Trigonal Cr2GaC from first principles

The starting structure is a calculated one from the Alexandria database (agm005117061).

Our DFT code relaxed the cell in PBEsol, with our DFT code's soft PAW datasets, plane waves to 420 eV, Gaussian smearing of 0.1 eV. That geometry also served for the hybrid HSE06 (our DFT code) and r2SCAN (VASP). A copy was also relaxed with the machine-learned potential PET-OMat-S.

Computing times, on virtual CPUs of a shared AMD EPYC server
Method | k-points | One run
PBEsol (our DFT code) | 16×16×16 | 65 s on 1 CPU
r2SCAN (VASP) | 16×16×16 | not given
OFR2 (VASP) | 16×16×16 | not given
HSE06 (our DFT code) | 15×15×15 | 59 s on 12 CPUs
PET-OMat-S | n/a | under 1 s on 1 CPU
PBEsol+DMFT (w2dynamics) | 14×14×14 | not given
One run is the wall time to compute the 4-atom cell from scratch, at fixed geometry with those k-points, plus any analysis of its bands, orbitals and charges, which differs between methods. DMFT's k-points and times are for primitive cells, which can have fewer atoms, and one run covers its bands and all the iterations of its loop.

The properties listed below are for a state with no moment on Cr. The formation energy's elemental references include diamond-cubic C. HSE06 tends to make a metal's bands too wide and its moments too large, so a GGA is often nearer to measurement. The density of states is a broadened average over interpolated bands, and can be 20% or more from the value at the Fermi level itself.

The crystal is trigonal (R3m). Its primitive cell in fractional coordinates:
a, b, c = 2.821, 2.821, 6.435 Å; α, β, γ = 102.66°, 90°, 60°
C 0.61 0.78 0.17
Cr 0.0001 0.9997 0.9996
Cr 0.22 0.56 0.34
Ga 0.4425 0.115 0.6726

Formation energy (eV/atom): PBEsol gives −0.204, PET-OMat-S gives −0.160
Volume per atom (Å³): PBEsol gives 10.73, PET-OMat-S gives 11.15
Bulk modulus (GPa): PBEsol gives 208, PET-OMat-S gives 168
Density of states at E_F (states/eV per atom): PBEsol gives 0.71, HSE06 gives 0.28, r2SCAN gives 0.62
Shear modulus (GPa): PBEsol gives 140, PET-OMat-S gives 115
Debye temperature from elasticity (K): PBEsol gives 659, PET-OMat-S gives 603
Highest phonon at Γ (cm⁻¹): PBEsol gives 693, PET-OMat-S gives 673

It has no band gap in PBEsol, and the states at the Fermi level are mainly Cr d. It has none in HSE06 either. Local-orbital PBEsol in the program CP2K has no result, as it failed a test of convergence. Dynamical mean-field theory (PBEsol+DMFT in w2dynamics; U = 4.5 eV and J = 0.7 eV on Cr d) describes the paramagnet at 600 K. Such results depend on U and J. The paramagnet is a Fermi liquid. It has a mass enhancement of 1.3 and no large unscreened d moment.

A sample of this composition has been made, with a cell that fits P63/mmc (Kubitza et al., 2024).

At 0 K, PBEsol finds no imaginary vibration at the zone centre.